Crystal record: Mg2LaTaO6 (R3)

This crystal was modelled from Mg2ScTaO6 (R3) by replacing Sc by La.

How was it computed?
VASP relaxed the cell in r2SCAN, with PBE PAW potentials (O, Mg, La, Ta_pv), a 520 eV cutoff, Gaussian smearing of 0.02 eV. A copy was also relaxed with the hybrid HSE06 (VASP) and PBEsol (VASP).

Computing times, on virtual CPUs of a shared Intel Xeon server
Method | k-points | One run
r2SCAN (VASP) | 6×6×6 | not given
PBEsol (VASP) | 6×6×6 | not given
r2SCAN+rVV10 (VASP) | 6×6×6 | not given
TASK (GPAW) | 6×6×6 | 9.6 min on 4 CPUs
HSEsol (VASP) | 4×4×4 | not given
HSE06 (VASP) | 3×3×3 | not given
One run is the wall time to compute the 10-atom cell from scratch, at fixed geometry with those k-points, plus any analysis of its bands, orbitals and charges, which differs between methods. Semilocal runs correct the energies, forces and stresses of HSE06 (VASP) for a coarse k-mesh, and a single run's time leaves them out.

The HSE06 k-mesh is coarse, which can put its gap about 0.05 eV off.

What does the calculation predict?
Property | Method and value
Band gap (eV) | r2SCAN gives 4.75, HSE06 gives 5.91, PBEsol gives 4.21
Formation energy (eV/atom) | r2SCAN gives −3.275, HSE06 gives −3.104, PBEsol gives −3.056
Volume per atom (Å³) | r2SCAN gives 11.98, HSE06 gives 12.01, PBEsol gives 11.93
Mean static permittivity | PBEsol gives 18.3
Bulk modulus (GPa) | r2SCAN gives 132, PBEsol gives 126
Harmonic-mean hole mass (m_e) | r2SCAN gives 1.67, HSE06 gives 1.52, PBEsol gives 1.61

In r2SCAN the gap is indirect; the valence edge is mainly O p; the conduction edge is mainly Ta d.

What is known of its stability?
At 0 K, PBEsol finds no imaginary vibration at the zone centre.

Where are the atoms?
data_Mg2LaTaO6
_symmetry_space_group_name_H-M 'R3'
_symmetry_Int_Tables_number 146
_cell_length_a 5.384
_cell_length_b 5.384
_cell_length_c 14.319
_cell_angle_alpha 90
_cell_angle_beta 90
_cell_angle_gamma 120
loop_
_atom_site_label
_atom_site_fract_x
_atom_site_fract_y
_atom_site_fract_z
O1 0.0079 0.3354 0.2637
O2 0.2384 0.3036 0.1073
Mg1 0 0 0.9996
Mg2 0 0 0.5077
La1 0 0 0.7359
Ta1 0 0 0.2065

La has 6 O at 2.30 to 2.66 Å; Mg has 6 O at 2.00 to 2.18 Å; Ta has 6 O at 1.96 to 2.06 Å.